Relaxed structures: Mg2GeSiN4

In Mg2GeSiN4, one Ge atom in 4 was replaced by In or Bi. All runs used one cell of 32 atoms, in which the atoms and the lattice relaxed.

In substituting for Ge in Mg2GeSiN4 (Pc), 1 in 4, spin-polarized, relaxed in PBEsol (VASP):
32
Lattice="5.1433 5.4698 -0.0016 -5.1239 5.4515 0.0121 5.125 0.0154 6.5616" pbc="T T T"
N -0.74 4.378 0.723
Mg -0.024 0.895 0.844
Si -2.49 4.478 0.827
Mg -0.06 6.319 0.841
Si 2.532 4.504 0.868
N 4.255 4.512 0.851
N -3.031 6.166 0.992
N 2.051 6.213 0.958
N 2.026 3.577 2.292
N 2.113 9.039 2.254
Ge 2.55 1.783 2.463
Mg -0.059 3.637 2.497
Mg 5.142 3.68 2.464
Ge 2.582 7.231 2.451
N -0.706 7.206 2.634
N 4.439 7.131 2.669
N 1.756 6.539 3.954
N 6.885 6.562 3.983
Mg 2.58 4.602 4.073
N -0.587 4.862 4.064
Si 5.133 6.397 4.106
Si 0.002 6.489 4.073
Mg 2.484 10.061 4.094
N 4.711 4.686 4.204
N 4.689 1.891 5.555
N 4.562 7.132 5.565
Ge 5.15 3.709 5.746
In 5.12 9.154 5.727
Mg 2.485 7.247 5.772
Mg 7.707 7.281 5.756
N 2.074 3.817 5.905
N 7.02 3.812 5.949

Bi substituting for Ge in Mg2GeSiN4 (Pc), 1 in 4, spin-polarized, relaxed in PBEsol (VASP):
32
Lattice="5.1671 5.5076 -0.0027 -5.1447 5.4866 -0.0145 5.1636 0.0001 6.5818" pbc="T T T"
N -0.725 4.394 0.72
Si -2.472 4.511 0.834
Mg -0.018 0.922 0.871
Si 2.544 4.549 0.867
N 4.288 4.574 0.865
Mg -0.046 6.328 0.863
N 2.064 6.257 0.946
N -3.049 6.19 0.998
N 2.126 9.081 2.226
N 2.039 3.607 2.287
Ge 2.593 7.271 2.443
Ge 2.567 1.806 2.477
Mg -0.048 3.653 2.482
Mg 5.181 3.685 2.453
N -0.708 7.28 2.613
N 4.455 7.179 2.698
N 1.758 6.554 3.932
Mg 2.663 4.64 4.048
N -0.662 4.939 3.993
Si 0.002 6.546 4.032
N 6.908 6.645 4.01
Mg 2.44 10.149 4.05
Si 5.163 6.411 4.115
N 4.794 4.687 4.195
N 4.756 1.892 5.575
N 4.518 7.044 5.604
Bi 5.154 9.177 5.672
Ge 5.207 3.72 5.758
Mg 2.449 7.248 5.773
Mg 7.808 7.306 5.773
N 2.179 3.838 5.899
N 7.09 3.823 5.963
